Relaxed structures: Sc4Zn3Al

In Sc4Zn3Al, every Al atom was replaced by Mg, Si or Ga. Each began in the structure of Sc4Zn3Al, and the atoms and the lattice relaxed within its symmetry.

Sc4Zn3Al (R-3m), relaxed in optPBE-vdW (VASP):
{"group": "R-3m", "cell": {"a": 4.758, "c": 23.315}, "sites": [["Al", "3b", 0, 0, 0.5], ["Sc", "6c", 0, 0, 0.1232], ["Sc", "6c", 0, 0, 0.3734], ["Zn", "3a", 0, 0, 0], ["Zn", "6c", 0, 0, 0.2486]]}

Sc4Zn3Mg (R-3m), relaxed in PBEsol (our DFT code):
{"group": "R-3m", "cell": {"a": 4.749, "c": 23.28}, "sites": [["Mg", "3b", 0, 0, 0.5], ["Sc", "6c", 0, 0, 0.1189], ["Sc", "6c", 0, 0, 0.3697], ["Zn", "3a", 0, 0, 0], ["Zn", "6c", 0, 0, 0.2438]]}

Sc4Zn3Mg (R-3m), relaxed in optPBE-vdW (VASP):
{"group": "R-3m", "cell": {"a": 4.816, "c": 23.618}, "sites": [["Mg", "3b", 0, 0, 0.5], ["Sc", "6c", 0, 0, 0.1191], ["Sc", "6c", 0, 0, 0.3701], ["Zn", "3a", 0, 0, 0], ["Zn", "6c", 0, 0, 0.2434]]}

Sc4Zn3Si (R-3m), relaxed in optPBE-vdW (VASP):
{"group": "R-3m", "cell": {"a": 4.708, "c": 23.133}, "sites": [["Sc", "6c", 0, 0, 0.1269], ["Sc", "6c", 0, 0, 0.3777], ["Si", "3b", 0, 0, 0.5], ["Zn", "3a", 0, 0, 0], ["Zn", "6c", 0, 0, 0.2568]]}

Sc4Zn3Ga (R-3m), relaxed in PBEsol (our DFT code):
{"group": "R-3m", "cell": {"a": 4.669, "c": 22.89}, "sites": [["Ga", "3b", 0, 0, 0.5], ["Sc", "6c", 0, 0, 0.1248], ["Sc", "6c", 0, 0, 0.3749], ["Zn", "3a", 0, 0, 0], ["Zn", "6c", 0, 0, 0.2517]]}

Sc4Zn3Ga (R-3m), relaxed in optPBE-vdW (VASP):
{"group": "R-3m", "cell": {"a": 4.742, "c": 23.253}, "sites": [["Ga", "3b", 0, 0, 0.5], ["Sc", "6c", 0, 0, 0.1249], ["Sc", "6c", 0, 0, 0.375], ["Zn", "3a", 0, 0, 0], ["Zn", "6c", 0, 0, 0.2522]]}

Sc4Zn3Mg (R-3m), held on the lattice of Sc4Zn3Al, relaxed in r2SCAN (our DFT code):
{"group": "R-3m", "cell": {"a": 4.729, "c": 23.17}, "sites": [["Mg", "3b", 0, 0, 0.5], ["Sc", "6c", 0, 0, 0.1189], ["Sc", "6c", 0, 0, 0.3696], ["Zn", "3a", 0, 0, 0], ["Zn", "6c", 0, 0, 0.2433]]}

Sc4Zn3Mg (R-3m), held on the lattice of Sc4Zn3Al, relaxed in PBEsol (our DFT code):
{"group": "R-3m", "cell": {"a": 4.688, "c": 22.973}, "sites": [["Mg", "3b", 0, 0, 0.5], ["Sc", "6c", 0, 0, 0.1191], ["Sc", "6c", 0, 0, 0.3699], ["Zn", "3a", 0, 0, 0], ["Zn", "6c", 0, 0, 0.2439]]}

Sc4Zn3Mg (R-3m), held on the lattice of Sc4Zn3Al, relaxed in optPBE-vdW (VASP):
{"group": "R-3m", "cell": {"a": 4.758, "c": 23.314}, "sites": [["Mg", "3b", 0, 0, 0.5], ["Sc", "6c", 0, 0, 0.1193], ["Sc", "6c", 0, 0, 0.3702], ["Zn", "3a", 0, 0, 0], ["Zn", "6c", 0, 0, 0.2436]]}
